Orthorhombic Sr2InNiO5 from first principles

The starting structure is that of Sr2MnGaO5 (Ima2), with Mn replaced by Ni, and Ga replaced by In.

VASP relaxed the atoms and the lattice in PBE+U, with PBE PAW potentials (O, Ni_pv, Sr_sv, In_d), a 520 eV cutoff, Gaussian smearing of 0.05 eV, U = 6.2 eV on Ni d and 4×4×4 k-points along the computed cell's own vectors. r2SCAN was run once at that geometry, with no U, from the same starting spins. The spins are collinear and spin–orbit coupling is left out, so no moment has an orbital part. An atom's moment is the part within a sphere round it, so the atoms' moments needn't add up to the cell's. In a test, such moments on V to Ni lay typically 0.2 to 0.4 μB from measured ordered moments. In a test, a search of spin orders like the one below ended with antiparallel spins for three in four known antiferromagnets, and with parallel ones for seven in eight ferromagnets.

Computing times, on virtual CPUs of a shared Intel Xeon server
Method | k-points | Work | Runs | Total CPU time
PBE+U (VASP) | 4×4×4 | 1 cell of 18 atoms, relaxed | 8 | 4.9 h
r2SCAN (VASP) | 4×4×4 | 1 cell of 18 atoms, fixed geometry | 1 | 51 min
A total includes any relaxation, mostly from another method's geometry, and further runs for band edges, spin states, other properties or references, whose cells and meshes can differ.

In a metal, r2SCAN tends to overstate moments. The PBE+U formation energy is against the pure elements, each relaxed by the same method but with no U on Ni. It includes the fitted corrections of Wang et al. (2021) that the Materials Project uses: −0.687 eV for each O and −2.541 eV for each Ni. In a test on known compounds, such values lay typically 0.05 eV per atom from measured enthalpies, and over 0.18 in one case of ten. It doesn't show whether the crystal is stable against other compounds.

Net spin moment of the 18-atom cell: PBE+U gives 2.00 μB, r2SCAN gives 2.36 μB
Formation energy: PBE+U gives −2.218 eV/atom
Volume: PBE+U gives 14.30 Å³ per atom

In PBE+U the state given has parallel spins, and no gap or one of under 0.1 eV. Its spins started with sizes of 1 μB on Ni. The crystal was first relaxed from a start with parallel spins, and one other pattern of signs was then tried at that geometry. The first state is the one given. The other had antiparallel spins that cancel, and lay 243 meV per atom of Ni above it. An order that wasn't tried may lie lower. The relaxation kept the symmetry of the atoms and their starting spins. Any distortions of under 0.02 Å were then averaged out.

The crystal is orthorhombic (Ima2). Its 18-atom cell in POSCAR format:
Sr2InNiO5
1.0
0 0 5.3848
0 5.6259 0
-8.4954 2.8129 2.6924
O Ni Sr In
10 2 4 2
Direct
0.1605 0.1718 0.7325
0.893 0.8282 0.2675
0.393 0.4043 0.2675
0.6605 0.5957 0.7325
0.2561 0.2457 0.0126
0.2687 0.7543 0.9874
0.7687 0.7583 0.9874
0.7561 0.2417 0.0126
0.3197 0.8283 0.5
0.8197 0.1717 0.5
0.0144 0 0
0.5144 0.5 0
0.6161 0.1205 0.7887
0.4048 0.8795 0.2113
0.9048 0.4092 0.2113
0.1161 0.5908 0.7887
0.2196 0.1965 0.5
0.7196 0.8035 0.5

Spin moments in μB, in the same order of atoms:
PBE+U: −0.01 −0.01 −0.01 −0.01 −0.24 −0.24 −0.24 −0.24 0.00 0.00 1.55 1.55 0.00 0.00 0.00 0.00 0.02 0.02
r2SCAN: 0.04 0.04 0.04 0.04 −0.09 −0.09 −0.09 −0.09 0.01 0.01 1.23 1.23 0.00 0.00 0.00 0.00 0.03 0.03